SnHg2Cd3Se6 (C2)

SnHg2Cd3Se6 was built from SnHg2Zn3Te6 (C2; itself made from HgTe by substitution) by replacing Te by Se, then replacing Zn by Cd.

r2SCAN: meta-GGA DFT (VASP), gave the structure
PBEsol: plane-wave DFT (VASP), relaxed for itself

Computing times, on virtual CPUs of a shared Intel Xeon server
Method | k-points | One run
r2SCAN (VASP) | 6×6×5 | not given
r2SCAN (GPAW) | 6×6×5 | 6.6 min on 8 CPUs
PBEsol (VASP) | 6×6×5 | not given
v2-sregTM (VASP) | 6×6×5 | not given
HSE06 (VASP) | 6×6×6 | not given
One run is the wall time to compute the 12-atom cell from scratch, at fixed geometry with those k-points, plus any analysis of its bands, orbitals and charges, which differs between methods. HSE06 (VASP) takes its exact exchange from every second k-point along each axis.

A machine-learned potential finds that this structure, once disturbed, distorts and gains at least 43 meV per atom. The density of states is a broadened average over interpolated bands, and can be 20% or more from the value at the Fermi level itself.

The crystal is monoclinic, C2 (No. 5), with a = 7.033 Å, b = 12.225 Å, c = 7.025 Å, β = 109.0°. Its sites are Cd 2b (0, 0.5001, 1/2), 2a (0, 0.6678, 0), 2b (0, 0.1660, 1/2); Sn 2b (0, 0.8315, 1/2); Se 4c (0.249, 0.0044, 0.742), 4c (0.245, 0.3309, 0.745), 4c (0.258, 0.1650, 0.251); Hg 2a (0, 0.9997, 0), 2a (0, 0.3343, 0).

Property | r2SCAN | PBEsol
Formation energy (eV/atom) | −0.446 | −0.367
Volume per atom (Å³) | 23.80 | 23.04
Density of states within 0.4 eV of E_F (states/eV per atom) | 0.14 | 0.16

It has no band gap in r2SCAN. It has none in HSE06 either. The machine-learned potential PET-OMat-S has no result, as its cell changes shape by over a third as it relaxes.